Relaxed structures: MgSiO3

Biaxial strain was applied to MgSiO3 in the (001) plane. Positive strain is tensile. The atoms and the rest of the lattice relaxed, so that the only stress is the imposed one.

MgSiO3 (Cmcm), relaxed in HSE06 (VASP):
{"group": "Cmcm", "cell": {"a": 2.679, "b": 9.081, "c": 6.642}, "sites": [["Mg", "4c", 0, 0.2601, 0.75], ["O", "4c", 0, 0.0726, 0.25], ["O", "8f", 0, 0.3741, 0.0558], ["Si", "4a", 0, 0, 0]]}

MgSiO3 (Cmcm), relaxed in SCAN (VASP):
{"group": "Cmcm", "cell": {"a": 2.68, "b": 9.061, "c": 6.638}, "sites": [["Mg", "4c", 0, 0.2597, 0.25], ["O", "4c", 0, 0.0732, 0.75], ["O", "8f", 0, 0.3735, 0.556], ["Si", "4a", 0, 0, 0]]}

MgSiO3 (Cmcm), -1% biaxial strain in the (001) plane, relaxed in HSE06 (VASP):
{"group": "Cmcm", "cell": {"a": 2.652, "b": 8.99, "c": 6.668}, "sites": [["Mg", "4c", 0, 0.2587, 0.75], ["O", "4c", 0, 0.073, 0.25], ["O", "8f", 0, 0.3734, 0.0563], ["Si", "4a", 0, 0, 0]]}

MgSiO3 (Cmcm), -1% biaxial strain in the (001) plane, relaxed in PBEsol (VASP):
{"group": "Cmcm", "cell": {"a": 2.666, "b": 9.016, "c": 6.693}, "sites": [["Mg", "4c", 0, 0.2586, 0.25], ["O", "4c", 0, 0.0731, 0.75], ["O", "8f", 0, 0.3724, 0.5562], ["Si", "4a", 0, 0, 0]]}

MgSiO3 (Cmcm), -1% biaxial strain in the (001) plane, relaxed in r2SCAN (VASP):
{"group": "Cmcm", "cell": {"a": 2.657, "b": 8.989, "c": 6.676}, "sites": [["Mg", "4c", 0, 0.2583, 0.75], ["O", "4c", 0, 0.0735, 0.25], ["O", "8f", 0, 0.373, 0.0566], ["Si", "4a", 0, 0, 0]]}

MgSiO3 (Cmcm), -2% biaxial strain in the (001) plane, relaxed in HSE06 (VASP):
{"group": "Cmcm", "cell": {"a": 2.626, "b": 8.899, "c": 6.696}, "sites": [["Mg", "4c", 0, 0.2574, 0.75], ["O", "4c", 0, 0.0732, 0.25], ["O", "8f", 0, 0.3727, 0.0568], ["Si", "4a", 0, 0, 0]]}

MgSiO3 (Cmcm), -2% biaxial strain in the (001) plane, relaxed in PBEsol (VASP):
{"group": "Cmcm", "cell": {"a": 2.639, "b": 8.925, "c": 6.721}, "sites": [["Mg", "4c", 0, 0.2573, 0.25], ["O", "4c", 0, 0.0733, 0.75], ["O", "8f", 0, 0.3717, 0.5567], ["Si", "4a", 0, 0, 0]]}

MgSiO3 (Cmcm), -2% biaxial strain in the (001) plane, relaxed in r2SCAN (VASP):
{"group": "Cmcm", "cell": {"a": 2.631, "b": 8.898, "c": 6.705}, "sites": [["Mg", "4c", 0, 0.257, 0.75], ["O", "4c", 0, 0.0738, 0.25], ["O", "8f", 0, 0.3723, 0.0571], ["Si", "4a", 0, 0, 0]]}

MgSiO3 (Cmcm), -3% biaxial strain in the (001) plane, relaxed in HSE06 (VASP):
{"group": "Cmcm", "cell": {"a": 2.599, "b": 8.808, "c": 6.726}, "sites": [["Mg", "4c", 0, 0.2561, 0.75], ["O", "4c", 0, 0.0734, 0.25], ["O", "8f", 0, 0.372, 0.0572], ["Si", "4a", 0, 0, 0]]}

MgSiO3 (Cmcm), -3% biaxial strain in the (001) plane, relaxed in PBEsol (VASP):
{"group": "Cmcm", "cell": {"a": 2.612, "b": 8.834, "c": 6.751}, "sites": [["Mg", "4c", 0, 0.256, 0.25], ["O", "4c", 0, 0.0734, 0.75], ["O", "8f", 0, 0.371, 0.5571], ["Si", "4a", 0, 0, 0]]}

MgSiO3 (Cmcm), -3% biaxial strain in the (001) plane, relaxed in r2SCAN (VASP):
{"group": "Cmcm", "cell": {"a": 2.604, "b": 8.807, "c": 6.735}, "sites": [["Mg", "4c", 0, 0.2557, 0.25], ["O", "4c", 0, 0.074, 0.75], ["O", "8f", 0, 0.3716, 0.5575], ["Si", "4a", 0, 0, 0]]}

MgSiO3 (Cmcm), -3% biaxial strain in the (001) plane, relaxed in SCAN (VASP):
{"group": "Cmcm", "cell": {"a": 2.599, "b": 8.789, "c": 6.724}, "sites": [["Mg", "4c", 0, 0.2556, 0.25], ["O", "4c", 0, 0.0741, 0.75], ["O", "8f", 0, 0.3716, 0.5576], ["Si", "4a", 0, 0, 0]]}

MgSiO3 (Cmcm), -3% biaxial strain in the (001) plane, other dimensions held, relaxed in HSE06 (VASP):
{"group": "Cmcm", "cell": {"a": 2.599, "b": 8.808, "c": 6.641}, "sites": [["Mg", "4c", 0, 0.2563, 0.75], ["O", "4c", 0, 0.0731, 0.25], ["O", "8f", 0, 0.3717, 0.0572], ["Si", "4a", 0, 0, 0]]}

MgSiO3 (Cmcm), -3% biaxial strain in the (001) plane, other dimensions held, relaxed in PBEsol (VASP):
{"group": "Cmcm", "cell": {"a": 2.612, "b": 8.834, "c": 6.666}, "sites": [["Mg", "4c", 0, 0.2563, 0.25], ["O", "4c", 0, 0.0732, 0.75], ["O", "8f", 0, 0.3708, 0.5571], ["Si", "4a", 0, 0, 0]]}

MgSiO3 (Cmcm), -3% biaxial strain in the (001) plane, other dimensions held, relaxed in r2SCAN (VASP):
{"group": "Cmcm", "cell": {"a": 2.604, "b": 8.807, "c": 6.65}, "sites": [["Mg", "4c", 0, 0.256, 0.25], ["O", "4c", 0, 0.0737, 0.75], ["O", "8f", 0, 0.3713, 0.5575], ["Si", "4a", 0, 0, 0]]}
